Relaxed structures: Cs2WO2F4

In Cs2WO2F4, a fraction x of the Cs atoms was replaced by K. Every composition used one cell of 9 atoms with 2 of these sites, and the atoms and the lattice relaxed.

Cs2WO2F4 (C2/m), relaxed in r2SCAN+D3(BJ)-ATM (our DFT code):
{"group": "C2/m", "cell": {"a": 11.045, "b": 6.181, "c": 4.961, "beta": 91.68}, "sites": [["Cs", "4i", 0.1764, 0.5, 0.3034], ["F", "8j", 0.0631, 0.224, 0.7735], ["O", "4i", 0.142, 0, 0.1916], ["W", "2a", 0, 0, 0]]}

Cs2WO2F4 (C2/m), relaxed in SCAN+rVV10 (VASP):
{"group": "C2/m", "cell": {"a": 10.971, "b": 6.148, "c": 4.888, "beta": 91.43}, "sites": [["Cs", "4i", 0.1755, 0.5, 0.3032], ["F", "8j", 0.0647, 0.2263, 0.7704], ["O", "4i", 0.1425, 0, 0.196], ["W", "2a", 0, 0, 0]]}

Cs2WO2F4 (C2/m), relaxed in optB88-vdW (SIESTA):
{"group": "C2/m", "cell": {"a": 11.067, "b": 6.209, "c": 4.95, "beta": 91.69}, "sites": [["Cs", "4i", 0.1755, 0.5, 0.2987], ["F", "8j", 0.0652, 0.2267, 0.7723], ["O", "4i", 0.143, 0, 0.1977], ["W", "2a", 0, 0, 0]]}

CsKWO2F4 (Cm), relaxed in PBEsol (our DFT code) (doubtful: two programs disagree under PBEsol):
{"group": "Cm", "cell": {"a": 10.991, "b": 5.895, "c": 5.029, "beta": 92.5}, "sites": [["Cs", "2a", 0.3247, 0, 0.3064], ["F", "4b", 0.0639, 0.2176, 0.2552], ["F", "4b", 0.4529, 0.2373, 0.7862], ["K", "2a", 0.1583, 0.5, 0.7223], ["O", "2a", 0.1353, 0, 0.8006], ["O", "2a", 0.3451, 0.5, 0.0883], ["W", "2a", 0.0029, 0, 0.9996]]}

CsKWO2F4 (Cm), relaxed in r2SCAN+D3(BJ)-ATM (our DFT code):
{"group": "Cm", "cell": {"a": 10.84, "b": 5.93, "c": 4.927, "beta": 90.97}, "sites": [["Cs", "2a", 0.3251, 0, 0.3106], ["F", "4b", 0.0643, 0.2164, 0.2588], ["F", "4b", 0.4521, 0.2371, 0.7897], ["K", "2a", 0.1617, 0.5, 0.6985], ["O", "2a", 0.1353, 0, 0.7911], ["O", "2a", 0.3426, 0.5, 0.1005], ["W", "2a", 0.0024, 0, 0.0024]]}

CsKWO2F4 (Cm), relaxed in SCAN+rVV10 (VASP):
{"group": "Cm", "cell": {"a": 10.735, "b": 5.893, "c": 4.849, "beta": 90.53}, "sites": [["Cs", "2a", 0.3249, 0, 0.3084], ["F", "4b", 0.0655, 0.2208, 0.2604], ["F", "4b", 0.4489, 0.239, 0.7839], ["K", "2a", 0.1646, 0.5, 0.6911], ["O", "2a", 0.138, 0, 0.7899], ["O", "2a", 0.3417, 0.5, 0.1183], ["W", "2a", 0.0019, 0, 0.0036]]}

CsKWO2F4 (Cm), relaxed in optB88-vdW (SIESTA):
{"group": "Cm", "cell": {"a": 10.81, "b": 5.948, "c": 4.894, "beta": 90.28}, "sites": [["Cs", "2a", 0.3239, 0, 0.6949], ["F", "4b", 0.0667, 0.2275, 0.7525], ["F", "4b", 0.4422, 0.2511, 0.2257], ["K", "2a", 0.1703, 0.5, 0.2962], ["O", "2a", 0.1419, 0, 0.2069], ["O", "2a", 0.3449, 0.5, 0.8479], ["W", "2a", 0.0013, 0, 0.9977]]}

K2WO2F4 (C2/m), relaxed in r2SCAN+D3(BJ)-ATM (our DFT code):
{"group": "C2/m", "cell": {"a": 10.199, "b": 5.642, "c": 4.645, "beta": 91.19}, "sites": [["F", "8j", 0.0705, 0.2452, 0.7619], ["K", "4i", 0.1774, 0.5, 0.3082], ["O", "4i", 0.152, 0, 0.2083], ["W", "2a", 0, 0, 0]]}

K2WO2F4 (C2/m), relaxed in SCAN+rVV10 (VASP):
{"group": "C2/m", "cell": {"a": 10.134, "b": 5.617, "c": 4.593, "beta": 91.01}, "sites": [["F", "8j", 0.0719, 0.2477, 0.7594], ["K", "4i", 0.1769, 0.5, 0.3059], ["O", "4i", 0.1527, 0, 0.2115], ["W", "2a", 0, 0, 0]]}

K2WO2F4 (C2/m), relaxed in optB88-vdW (SIESTA):
{"group": "C2/m", "cell": {"a": 10.269, "b": 5.703, "c": 4.678, "beta": 91.43}, "sites": [["F", "8j", 0.0719, 0.2465, 0.7625], ["K", "4i", 0.1768, 0.5, 0.3031], ["O", "4i", 0.1526, 0, 0.2127], ["W", "2a", 0, 0, 0]]}
